Relaxed structures: Pt2Ag

Films of Pt2Ag were cut with (001) or (100) faces. Each has the bulk's composition, and bare surfaces. Indices refer to the conventional cell of the ordered crystal (P21/m). On the cubic axes of the simpler crystal in which Ag and Pt aren't told apart, (001) is of the type {110} and (100) is of the type {100}. The in-plane lattice was held at the bulk's, and all atoms relaxed.

Pt2Ag (P21/m), relaxed in r2SCAN (our DFT code):
{"group": "P2_1/m", "cell": {"a": 8.123, "b": 2.782, "c": 8.389, "beta": 90.6}, "sites": [["Ag", "2e", 0.368, 0.25, 0.583], ["Ag", "2e", 0.3767, 0.25, 0.2542], ["Pt", "2e", 0.1152, 0.75, 0.413], ["Pt", "2e", 0.1247, 0.75, 0.7575], ["Pt", "2e", 0.1252, 0.75, 0.0846], ["Pt", "2e", 0.3733, 0.25, 0.9218]]}

Pt2Ag (P21/m), relaxed in PBEsol (our DFT code):
{"group": "P2_1/m", "cell": {"a": 8.04, "b": 2.764, "c": 8.334, "beta": 90.46}, "sites": [["Ag", "2e", 0.3694, 0.25, 0.5829], ["Ag", "2e", 0.3763, 0.25, 0.2534], ["Pt", "2e", 0.1164, 0.75, 0.4138], ["Pt", "2e", 0.1245, 0.75, 0.7559], ["Pt", "2e", 0.1249, 0.75, 0.0842], ["Pt", "2e", 0.3732, 0.25, 0.9212]]}

Pt2Ag (P21/m), relaxed in LDA (SIESTA):
{"group": "P2_1/m", "cell": {"a": 7.986, "b": 2.744, "c": 8.276, "beta": 90.43}, "sites": [["Ag", "2e", 0.3693, 0.25, 0.5828], ["Ag", "2e", 0.3763, 0.25, 0.2533], ["Pt", "2e", 0.116, 0.75, 0.4138], ["Pt", "2e", 0.1244, 0.75, 0.7559], ["Pt", "2e", 0.1246, 0.75, 0.084], ["Pt", "2e", 0.373, 0.25, 0.9212]]}

The (001) surface of Pt2Ag (P21/m), 8.3 Å film, relaxed in r2SCAN (our DFT code):
12
Lattice="8.1214 0 0 0 2.7818 0 0 0 19.9485" pbc="T T F"
Ag 2.732 0.695 6.426
Pt 7.182 0.695 6.651
Ag 4.912 2.086 7.616
Pt 0.943 2.086 8.038
Pt 6.947 0.695 9.243
Pt 3.003 0.695 9.327
Pt 4.957 2.086 10.622
Pt 1.013 2.086 10.705
Pt 7.017 0.695 11.91
Ag 3.048 0.695 12.333
Pt 0.778 2.086 13.297
Ag 5.228 2.086 13.522

The (001) surface of Pt2Ag (P21/m), 8.3 Å film, relaxed in PBEsol (our DFT code):
12
Lattice="8.0417 0 0 0 2.7647 0 0 0 19.9485" pbc="T T F"
Ag 2.746 0.691 6.46
Pt 7.098 0.691 6.668
Ag 4.88 2.074 7.672
Pt 0.936 2.074 8.016
Pt 2.968 0.691 9.324
Pt 6.896 0.691 9.266
Pt 4.914 2.074 10.624
Pt 0.986 2.074 10.683
Pt 6.946 0.691 11.933
Ag 3.002 0.691 12.276
Pt 0.784 2.074 13.281
Ag 5.136 2.074 13.489

The (001) surface of Pt2Ag (P21/m), 8.3 Å film, relaxed in LDA (SIESTA):
12
Lattice="7.9856 0 0 0 2.744 0 0 0 19.9485" pbc="T T F"
Ag 2.727 0.686 6.484
Pt 7.065 0.686 6.687
Ag 4.853 2.058 7.687
Pt 0.937 2.058 8.029
Pt 2.949 0.686 9.329
Pt 6.849 0.686 9.273
Pt 4.878 2.058 10.619
Pt 0.979 2.058 10.675
Pt 6.89 0.686 11.92
Ag 2.974 0.686 12.261
Pt 0.762 2.058 13.261
Ag 5.1 2.058 13.465

The (100) surface of Pt2Ag (P21/m), 8.1 Å film, relaxed in r2SCAN (our DFT code):
12
Lattice="2.7818 0 0 0 8.3875 0 0 0 19.0779" pbc="T T F"
Ag 2.086 3.39 6.427
Ag 2.086 6.228 6.414
Pt 2.086 0.631 6.766
Pt 0.695 4.806 8.487
Pt 0.695 7.561 8.546
Pt 0.695 2.093 8.613
Pt 2.086 0.67 10.532
Pt 2.086 6.138 10.465
Pt 2.086 3.425 10.591
Pt 0.695 7.6 12.311
Ag 0.695 2.003 12.664
Ag 0.695 4.841 12.65

The (100) surface of Pt2Ag (P21/m), 8.1 Å film, relaxed in PBEsol (our DFT code):
12
Lattice="2.7647 0 0 0 8.334 0 0 0 19.0779" pbc="T T F"
Ag 2.074 3.371 6.47
Ag 2.074 6.186 6.463
Pt 2.074 0.624 6.763
Pt 0.691 4.775 8.509
Pt 0.691 2.069 8.607
Pt 0.691 7.521 8.557
Pt 2.074 0.657 10.521
Pt 2.074 6.109 10.471
Pt 2.074 3.403 10.569
Pt 0.691 7.554 12.315
Ag 0.691 1.992 12.614
Ag 0.691 4.807 12.608

The (100) surface of Pt2Ag (P21/m), 8.1 Å film, relaxed in LDA (SIESTA):
12
Lattice="2.744 0 0 0 8.276 0 0 0 19.0779" pbc="T T F"
Ag 2.058 3.353 6.491
Ag 2.058 6.144 6.493
Pt 2.058 0.621 6.779
Pt 0.686 4.741 8.522
Pt 0.686 2.053 8.606
Pt 0.686 7.468 8.57
Pt 2.058 0.653 10.508
Pt 2.058 6.068 10.472
Pt 2.058 3.38 10.556
Pt 0.686 7.5 12.299
Ag 0.686 1.977 12.585
Ag 0.686 4.768 12.586
